Crystal record: Pb4Zn2Se4TeS (Amm2)

This crystal was derived from Pb2SnSe2Te (I4mm; itself made from PbSe by substitution) by replacing 50% of the Te by S in an ordered pattern, then replacing Sn by Zn.

Structure relaxed by PBEsol in the program VASP. Relaxed separately: the machine-learned potential MACE-MPA-0.

Computing times, on virtual CPUs of a shared server
Method | k-points | One run
PBEsol (VASP) | 6×6×6 | 3.3 min on 8 CPUs
MACE-MPA-0 | n/a | under 1 s on 1 CPU
One run is the wall time to compute the 12-atom cell from scratch, at fixed geometry with those k-points, plus any analysis of its bands, orbitals and charges, which differs between methods.

A machine-learned potential finds that this structure, once disturbed, distorts and gains at least 87 meV per atom. The density of states is a broadened average over interpolated bands, and can be 20% or more from the value at the Fermi level itself. The orbitals' densities at the program's own Fermi level add up to more than the PBEsol density of states. Two such values in three are over 10% too low, and some by half. The formation energy's elemental references include the S8 molecule.

The crystal is orthorhombic (Amm2). Its primitive cell in fractional coordinates:
a, b, c = 6.04, 6.041, 9.135 Å; α, β, γ = 90°, 109.31°, 90°
Se 0.666 0.5 0.3321
Se 0.1665 0 0.333
Se 0.8049 0 0.6098
Se 0.3178 0.5 0.6357
Zn 0.6592 0 0.3184
Zn 0.1765 0.5 0.353
S 0.523 0 0.0461
Te 0.0245 0.5 0.049
Pb 0.0019 0 0.0037
Pb 0.5034 0.5 0.0068
Pb 0.8269 0.5 0.6538
Pb 0.3293 0 0.6586

Property | PBEsol | MACE-MPA-0
Formation energy (eV/atom) | −0.370 | −0.409
Volume per atom (Å³) | 26.21 | 29.21
Density of states within 0.4 eV of E_F (states/eV per atom) | 0.08 | n/a

It has no band gap in PBEsol.

At 0 K, MACE-MPA-0 finds it unstable, with imaginary vibration at the zone centre (down to 119i cm⁻¹).